Crystal record: NaCu3S2 (R-3m)

This crystal was derived from NaCu3Te2 (R3m) by replacing Te by S.

How was it computed?
r2SCAN: meta-GGA DFT (VASP), gave the structure
PBEsol: plane-wave DFT (VASP), relaxed for itself
PET-OMat-S: machine-learned potential, relaxed for itself
TASK: meta-GGA DFT (VASP), at the r2SCAN geometry

Computing times, on virtual CPUs of a shared Intel Xeon server
Method | k-points | One run
r2SCAN (VASP) | 11×11×11 | not given
r2SCAN (GPAW) | 11×11×11 | 16 min on 8 CPUs
PBEsol (VASP) | 11×11×11 | not given
TASK (VASP) | 11×11×11 | not given
HSE06 (VASP) | 10×10×10 | not given
PET-OMat-S | n/a | under 1 s on 1 CPU
One run is the wall time to compute the 6-atom cell from scratch, at fixed geometry with those k-points, plus any analysis of its bands, orbitals and charges, which differs between methods. HSE06 (VASP) takes its exact exchange from every second k-point along each axis.

A machine-learned potential finds that this structure, once disturbed, distorts and gains at least 161 meV per atom. The formation energy's elemental references include the S8 molecule. TASK is a meta-GGA for band gaps, whose exchange depends strongly on the kinetic energy density, with LDA correlation. The density of states is a broadened average over interpolated bands, and can be 20% or more from the value at the Fermi level itself.

Where are the atoms?
data_NaCu3S2
_symmetry_space_group_name_H-M 'R-3m'
_symmetry_Int_Tables_number 166
_cell_length_a 3.891
_cell_length_b 3.891
_cell_length_c 22.37
_cell_angle_alpha 90
_cell_angle_beta 90
_cell_angle_gamma 120
loop_
_atom_site_label
_atom_site_fract_x
_atom_site_fract_y
_atom_site_fract_z
Na1 0 0 0
Cu1 0 0 0.1227
Cu2 0 0 0.5
S1 0 0 0.2433

What is known of its stability?
At 0 K, PET-OMat-S finds it unstable against strain.

What does the calculation predict?
Property | Method and value
Band gap (eV) | r2SCAN gives 0.00, PBEsol gives 0.00, TASK gives 0.77
Formation energy (eV/atom) | r2SCAN gives −0.384, PBEsol gives −0.304, PET-OMat-S gives −0.272
Volume per atom (Å³) | r2SCAN gives 16.29, PBEsol gives 16.13, PET-OMat-S gives 16.81
Density of states at E_F (states/eV per atom) | r2SCAN gives 0.07, PBEsol gives 0.10

It has no band gap in r2SCAN, and the states at the Fermi level are mainly Cu d and S p.